Monoclinic Na2TlFeO4 from first principles

The starting structure is a calculated one from the Alexandria database (agm004764859).

We optimised the atoms and lattice with plane-wave r2SCAN in VASP, keeping the symmetry. We then ran the hybrid HSE06 (VASP) on the result. For comparison we relaxed it with PBEsol (VASP).

Computing times, on virtual CPUs of a shared AMD EPYC server
Method | k-points | One run
r2SCAN (VASP) | 5×5×5 | not given
r2SCAN (GPAW) | 5×5×5 | 13 min on 8 CPUs
PBEsol (VASP) | 5×5×5 | not given
MS-B86bl (VASP) | 5×5×5 | not given
CAM-B3LYP (VASP) | 3×3×3 | not given
HSE06 (VASP) | 3×3×3 | not given
PBEsol+DMFT (w2dynamics) | 10×6×6 | not given
One run is the wall time to compute the 16-atom cell from scratch, at fixed geometry with those k-points, plus any analysis of its bands, orbitals and charges, which differs between methods. DMFT's k-points and times are for primitive cells, which can have fewer atoms, and one run covers its bands and all the iterations of its loop.

Spin-orbit coupling is left out of the properties listed below, though the crystal holds Tl. Bulk Na2TlFeO4 was computed with one antiparallel order, which can lower its symmetry. At its relaxed geometry under PBEsol, the parallel order ends about 105 meV per magnetic atom higher, and no other order was tried.

Property | r2SCAN | HSE06 | PBEsol
Band gap (eV) | 1.18 | 2.56 | 0.14
Formation energy (eV/atom) | −1.453 | n/a | −1.229
Volume per atom (Å³) | 12.02 | n/a | 12.07
Harmonic-mean electron mass (m_e) | 0.491 | n/a | n/a

In r2SCAN the gap is direct; the valence edge is mainly O p and Fe d; the conduction edge is mainly Fe d and Tl s. CAM-B3LYP typically makes a semiconductor's gap 2.5 eV too wide. The hybrid CAM-B3LYP in the program VASP disagrees on the band gap, giving 5.52 eV. mBJ in the program VASP has no result, as it failed a test of convergence. Dynamical mean-field theory (PBEsol+DMFT in w2dynamics; U = 7.2 eV and J = 0.82 eV on Fe d; a static U of 8 eV on O p) describes the paramagnet at 600 K. Such results depend on U and J, and a gap is typically 0.6 eV off. The paramagnet is an insulator, whose states are 37% Fe d just below the gap and 1% just above. It has a gap of about 2.0 eV and unscreened d moments of up to 4.7 μB.

At 0 K, the machine-learned potential MACE-MPA-0 finds no imaginary vibration at the zone centre.

{"space_group": "P2/m (No. 10)", "abc_angstrom": [5.573, 3.205, 5.693], "angles": [90, 108.95, 90], "sites": [["O", "2m", 0.2697, 0, 0.716], ["O", "2n", 0.285, 0.5, 0.2911], ["Na", "1a", 0, 0, 0], ["Na", "1e", 0.5, 0.5, 0], ["Fe", "1g", 0.5, 0, 0.5], ["Tl", "1f", 0, 0.5, 0.5]]}